Computed properties of TaPd (Pmma)

This crystal was built from VPt (Pmma) by replacing Pt by Pd, then replacing V by Ta.

How was it computed?
Our DFT code relaxed the cell in PBEsol, with our DFT code's soft PAW datasets, plane waves to 420 eV, Gaussian smearing of 0.1 eV. A copy was also relaxed with the hybrid HSE06 (our DFT code), the machine-learned potential MACE-MPA-0 and r2SCAN (VASP).

Computing times, on virtual CPUs of a shared AMD EPYC server
Method | k-points | One run
PBEsol (our DFT code) | 8×13×8 | 31 s on 1 CPU
r2SCAN (VASP) | 8×13×8 | not given
rMS-RPBEl (VASP) | 8×13×8 | not given
HSE06 (our DFT code) | 7×11×7 | 32 s on 4 CPUs
HISS (our DFT code) | 7×11×7 | 33 s on 4 CPUs
MACE-MPA-0 | n/a | under 1 s on 1 CPU
PBEsol+DMFT (w2dynamics) | 14×10×8 | not given
One run is the wall time to compute the 4-atom cell from scratch, at fixed geometry with those k-points, plus any analysis of its bands, orbitals and charges, which differs between methods. DMFT's k-points and times are for primitive cells, which can have fewer atoms, and one run covers its bands and all the iterations of its loop.

A machine-learned potential finds that this structure, once disturbed, distorts and gains at least 8 meV per atom. The Fermi velocity is from interpolated bands, which at times puts it 10 to 20% too low. HSE06 tends to make a metal's bands too wide and its moments too large, so a GGA is often nearer to measurement. The density of states is a broadened average over interpolated bands, and can be 20% or more from the value at the Fermi level itself.

What does the calculation predict?
Formation energy (eV/atom): PBEsol gives −0.283, HSE06 gives −0.300, MACE-MPA-0 gives −0.252, r2SCAN gives −0.229
Volume per atom (Å³): PBEsol gives 15.81, HSE06 gives 16.06, MACE-MPA-0 gives 16.25, r2SCAN gives 16.15
Density of states at E_F (states/eV per atom): PBEsol gives 0.94, HSE06 gives 0.74, r2SCAN gives 0.94
Highest phonon at Γ (cm⁻¹): PBEsol gives 201, HSE06 gives 197, MACE-MPA-0 gives 164, r2SCAN gives 197
Mean Fermi velocity (10⁵ m/s): PBEsol gives 3.7, HSE06 gives 4.4, r2SCAN gives 3.7

It has no band gap in PBEsol, and the states at the Fermi level are mainly Ta d. It has none in HSE06 or HISS either. Dynamical mean-field theory (PBEsol+DMFT in w2dynamics; U = 5.1 eV and J = 0.7 eV on Pd d) describes the paramagnet at 600 K. Such results depend on U and J. The paramagnet is a Fermi liquid. It has a mass enhancement of 1.0 and no large unscreened d moment.

What is known of its stability?
At 0 K, PBEsol finds it unstable against strain, though PBEsol in the program VASP finds no imaginary vibration at the zone centre.

Where are the atoms?
The crystal is orthorhombic, Pmma (No. 51), with a = 4.578 Å, b = 2.773 Å, c = 4.983 Å. Its sites are Ta 2e (3/4, 0, 0.180); Pd 2f (1/4, 1/2, 0.330).